Relaxed structures: TiCo3

A uniaxial stress strained TiCo3 along [111]. Positive strain is tensile. The atoms and the rest of the lattice relaxed, so that the only stress is the imposed one.

TiCo3 (Pm-3m), spin-polarized, relaxed in PBEsol (Quantum ESPRESSO):
{"group": "Pm-3m", "cell": {"a": 3.553}, "sites": [["Co", "3c", 0, 0.5, 0.5], ["Ti", "1a", 0, 0, 0]]}

TiCo3 (Pm-3m), spin-polarized, relaxed in SOGGA11 (VASP):
{"group": "Pm-3m", "cell": {"a": 3.664}, "sites": [["Co", "3c", 0, 0.5, 0.5], ["Ti", "1a", 0, 0, 0]]}

TiCo3 (Pm-3m), +0.8% uniaxial strain along [111], spin-polarized, relaxed in PBEsol (Quantum ESPRESSO):
{"group": "R-3m", "cell": {"a": 5.016, "c": 6.204}, "sites": [["Co", "9e", 0, 0.5, 0], ["Ti", "3a", 0, 0, 0]]}

TiCo3 (Pm-3m), +0.8% uniaxial strain along [111], spin-polarized, relaxed in SOGGA11 (VASP):
{"group": "R-3m", "cell": {"a": 5.173, "c": 6.398}, "sites": [["Co", "9e", 0, 0.5, 0], ["Ti", "3a", 0, 0, 0]]}

TiCo3 (Pm-3m), +0.8% uniaxial strain along [111], spin-polarized, relaxed in r2SCAN (our DFT code) (doubtful):
{"group": "R-3m", "cell": {"a": 5.064, "c": 6.262}, "sites": [["Co", "9e", 0, 0.5, 0], ["Ti", "3a", 0, 0, 0]]}

TiCo3 (Pm-3m), +1.6% uniaxial strain along [111], spin-polarized, relaxed in PBEsol (Quantum ESPRESSO) (doubtful):
{"group": "R-3m", "cell": {"a": 5.007, "c": 6.253}, "sites": [["Co", "9e", 0, 0.5, 0], ["Ti", "3a", 0, 0, 0]]}

TiCo3 (Pm-3m), +1.6% uniaxial strain along [111], spin-polarized, relaxed in SOGGA11 (VASP):
{"group": "R-3m", "cell": {"a": 5.164, "c": 6.449}, "sites": [["Co", "9e", 0, 0.5, 0], ["Ti", "3a", 0, 0, 0]]}

TiCo3 (Pm-3m), +1.6% uniaxial strain along [111], spin-polarized, relaxed in r2SCAN (our DFT code) (doubtful):
{"group": "R-3m", "cell": {"a": 5.056, "c": 6.311}, "sites": [["Co", "9e", 0, 0.5, 0], ["Ti", "3a", 0, 0, 0]]}

TiCo3 (Pm-3m), +2.4% uniaxial strain along [111], spin-polarized, relaxed in PBEsol (Quantum ESPRESSO) (doubtful):
{"group": "R-3m", "cell": {"a": 4.998, "c": 6.302}, "sites": [["Co", "9e", 0, 0.5, 0], ["Ti", "3a", 0, 0, 0]]}

TiCo3 (Pm-3m), +2.4% uniaxial strain along [111], spin-polarized, relaxed in LDA (our DFT code) (doubtful):
{"group": "R-3m", "cell": {"a": 4.91, "c": 6.188}, "sites": [["Co", "9e", 0, 0.5, 0], ["Ti", "3a", 0, 0, 0]]}

TiCo3 (Pm-3m), +2.4% uniaxial strain along [111], spin-polarized, relaxed in SOGGA11 (VASP):
{"group": "R-3m", "cell": {"a": 5.155, "c": 6.499}, "sites": [["Co", "9e", 0, 0.5, 0], ["Ti", "3a", 0, 0, 0]]}

TiCo3 (Pm-3m), +2.4% uniaxial strain along [111], spin-polarized, relaxed in r2SCAN (our DFT code) (doubtful):
{"group": "R-3m", "cell": {"a": 5.048, "c": 6.361}, "sites": [["Co", "9e", 0, 0.5, 0], ["Ti", "3a", 0, 0, 0]]}

TiCo3 (Pm-3m), +2.4% uniaxial strain along [111], other dimensions held, spin-polarized, relaxed in PBEsol (Quantum ESPRESSO):
{"group": "R-3m", "cell": {"a": 5.025, "c": 6.302}, "sites": [["Co", "9e", 0, 0.5, 0], ["Ti", "3a", 0, 0, 0]]}

TiCo3 (Pm-3m), +2.4% uniaxial strain along [111], other dimensions held, spin-polarized, relaxed in SOGGA11 (VASP):
{"group": "R-3m", "cell": {"a": 5.182, "c": 6.499}, "sites": [["Co", "9e", 0, 0.5, 0], ["Ti", "3a", 0, 0, 0]]}

TiCo3 (Pm-3m), +2.4% uniaxial strain along [111], other dimensions held, spin-polarized, relaxed in r2SCAN (our DFT code) (doubtful):
{"group": "R-3m", "cell": {"a": 5.072, "c": 6.361}, "sites": [["Co", "9e", 0, 0.5, 0], ["Ti", "3a", 0, 0, 0]]}
